Relaxed structures: BaIrGaO6

One point defect at a time was put into BaIrGaO6: O vacancy; H interstitial. The perfect cell has 27 atoms. Its lattice was held, and the atoms relaxed.

A neutral O vacancy in BaIrGaO6 (P312), 27-atom cell, relaxed in r2SCAN:
26
Lattice="5.2064 0 5.6302 -2.6032 4.5088 5.6302 -2.6032 -4.5088 5.6302" pbc="T T T"
O -1.067 1.915 3.973
O -1.044 -2.014 4.064
Ba -0.343 0.012 5.651
O -1.625 -2.529 7.163
O -1.518 2.469 7.222
O -2.329 0.081 7.294
O 1.081 1.537 7.302
O 1.05 -1.629 7.354
O 3.304 0.092 7.471
Ir 0.018 -2.827 8.242
Ga 0.098 2.742 8.287
Ga -2.653 -1.487 8.369
Ir -2.578 1.539 8.471
Ir 2.693 1.482 8.464
Ga 2.618 -1.551 8.625
O 1.608 -3.021 9.357
O 1.564 2.608 9.524
O -0.964 -2.088 9.551
O 2.117 -0.049 9.648
O -2.723 0.052 9.641
O -1.131 2.139 9.594
Ba -5.004 -0.006 11.195
Ba 0.115 0.169 11.228
O 0.833 -1.639 13.044
O 1.148 1.959 13.006
O -2.497 -0.011 13.203

A neutral O vacancy in BaIrGaO6 (P312), 27-atom cell, relaxed in PBEsol:
26
Lattice="5.1875 0 5.6445 -2.5938 4.4925 5.6445 -2.5938 -4.4925 5.6445" pbc="T T T"
O -1.063 1.839 3.925
O -0.944 -1.744 3.979
Ba -0.251 0.086 5.642
O -1.571 -2.65 7.194
O 1.093 1.615 7.265
O 1.033 -1.605 7.355
O -1.629 2.617 7.357
O -1.945 0.045 7.457
O 3.312 0.053 7.474
Ir 0.05 -2.805 8.274
Ga -2.61 -1.508 8.357
Ir 2.641 1.514 8.449
Ga 0.028 2.696 8.361
Ir -2.624 1.489 8.533
Ga 2.648 -1.46 8.601
O 1.59 -2.852 9.451
O 1.605 2.756 9.472
O -0.986 -2.076 9.565
O 1.966 0.078 9.583
O -1.043 1.854 9.648
O -2.969 0.038 9.665
Ba -0.028 -0.005 11.247
Ba -5.11 -0.007 11.266
O 0.914 -1.687 12.996
O 1.043 1.669 13.103
O -2.351 -0.006 13.301

A neutral H interstitial in BaIrGaO6 (P312), 27-atom cell, relaxed in r2SCAN:
28
Lattice="5.2064 0 5.6302 -2.6032 4.5088 5.6302 -2.6032 -4.5088 5.6302" pbc="T T T"
O 2.155 0.042 3.939
O -0.986 -1.661 4.012
O -1.185 1.818 3.976
H -1.213 -2.148 4.819
Ba 0.174 0.262 5.67
O 1.14 1.969 7.311
O -1.57 2.708 7.315
O -1.546 -2.732 7.35
O 0.976 -1.819 7.351
O -1.97 0.009 7.381
O 2.993 0.051 7.359
Ir -2.585 1.404 8.424
Ga -0.064 3.05 8.409
Ir -0.018 -2.984 8.454
Ga -2.645 -1.535 8.472
Ga 2.545 -1.472 8.492
Ir 2.547 1.516 8.482
O -3.292 0.018 9.516
O 1.51 -2.69 9.572
O -1.088 -1.898 9.602
O 1.993 0.054 9.562
O -1.186 1.75 9.555
O 1.455 2.577 9.602
Ba -0.038 -0.062 11.301
Ba 2.464 4.329 11.315
O 1.004 -1.845 13.006
O -2.104 0.1 12.97
O 1.111 1.833 13.07

A neutral H interstitial in BaIrGaO6 (P312), 27-atom cell, relaxed in PBEsol:
28
Lattice="5.1875 0 5.6445 -2.5938 4.4925 5.6445 -2.5938 -4.4925 5.6445" pbc="T T T"
O 2.037 0.055 3.922
O -0.976 -1.672 4.026
O -1.123 1.751 3.967
H -1.239 -2.193 4.815
Ba 0.138 0.232 5.689
O -1.568 -2.788 7.372
O 0.921 -1.732 7.384
O -1.972 0.017 7.394
O 3.089 0.067 7.411
O 1.084 1.856 7.372
O -1.599 2.72 7.363
Ga -0.057 3.034 8.449
Ir -0.01 -2.979 8.467
Ga -2.621 -1.539 8.481
Ga 2.527 -1.459 8.497
Ir -2.585 1.408 8.454
Ir 2.547 1.519 8.515
O -3.291 0.034 9.539
O 1.546 -2.765 9.557
O -1.007 -1.796 9.581
O 1.926 0.06 9.569
O -1.149 1.71 9.57
O 1.51 2.649 9.622
Ba -0.028 -0.025 11.324
Ba 2.469 4.323 11.358
O -2.019 0.094 13.023
O 0.935 -1.751 13.076
O 1.089 1.806 13.093
